Crystal record: Nb4BPO2 (P-3m1)

Nb4BPO2 was built from Nb4BPS2 (P-3m1; itself made from Nb2SC by substitution) by replacing S by O.

We optimised the atoms and lattice with plane-wave PBE in VASP, keeping the symmetry. For comparison we relaxed it with the machine-learned potential SevenNet-l3i5.

Computing times, on virtual CPUs of a shared server
Method | k-points | One run
PBE (VASP) | 13×13×3 | 2.7 min on 1 CPU
SevenNet-l3i5 | n/a | under 1 s on 1 CPU
One run is the wall time to compute the 8-atom cell from scratch, at fixed geometry with those k-points, plus any analysis of its bands, orbitals and charges, which differs between methods.

A machine-learned potential finds that this structure, once disturbed, distorts and gains at least 52 meV per atom. The density of states is a broadened average over interpolated bands, and can be 20% or more from the value at the Fermi level itself. The formation energy's elemental references include orthorhombic P.

The crystal is trigonal, P-3m1 (No. 164), with a = 3.122 Å, c = 12.126 Å. Its sites are B 1a (0, 0, 0); P 1b (0, 0, 1/2); O 2d (2/3, 1/3, 0.2291); Nb 2d (1/3, 2/3, 0.1021), 2d (1/3, 2/3, 0.3502).

At 0 K, SevenNet-l3i5 finds no imaginary vibration in a supercell of 32 atoms.

Property | PBE | SevenNet-l3i5
Formation energy (eV/atom) | −1.069 | −0.935
Volume per atom (Å³) | 12.80 | 12.37
Bulk modulus (GPa) | n/a | 239
Density of states at E_F (states/eV per atom) | 0.50 | n/a

It has no band gap in PBE, and the states at the Fermi level are mainly Nb d.